Computed properties of Zr2VSe3Te3 (P3m1)

This crystal was built from Hf2VSe3Te3 (P3m1; itself made from HfSe2 by substitution) by replacing Hf by Zr.

Method
GPAW relaxed the cell in PBE+D3(BJ), with GPAW's PBE PAW data sets, plane waves to 550 eV, Gaussian smearing of 0.1 eV, D3(BJ) dispersion.

Computing times, on virtual CPUs of a shared server
Method | k-points | One run
PBE+D3(BJ) (GPAW) | 10×10×2 | 2.1 min on 8 CPUs
One run is the wall time to compute the 9-atom cell from scratch, at fixed geometry with those k-points, plus any analysis of its bands, orbitals and charges, which differs between methods.

A machine-learned potential finds that this structure, once disturbed, distorts and gains at least 7 meV per atom. The density of states is a broadened average over interpolated bands, and can be 20% or more from the value at the Fermi level itself. The spins were started parallel, and another order may lie lower.

Properties
Method | Formation energy (eV/atom) | Spin moment per atom (μB) | Volume per atom (Å³) | Density of states at E_F (states/eV per atom)
PBE+D3(BJ) | −0.880 | 0.13 | 24.52 | 0.47

It has no band gap in PBE+D3(BJ).

Structure
{"space_group": "P3m1 (No. 156)", "abc_angstrom": [3.695, 3.695, 18.669], "angles": [90, 90, 120], "sites": [["V", "1a", 0, 0, 0.6784], ["Se", "1b", 0.3333, 0.6667, 0.4322], ["Se", "1c", 0.6667, 0.3333, 0.8969], ["Se", "1b", 0.3333, 0.6667, 0.7492], ["Te", "1c", 0.6667, 0.3333, 0.2434], ["Te", "1b", 0.3333, 0.6667, 0.0855], ["Te", "1c", 0.6667, 0.3333, 0.5857], ["Zr", "1a", 0, 0, 0.9816], ["Zr", "1a", 0, 0, 0.3471]]}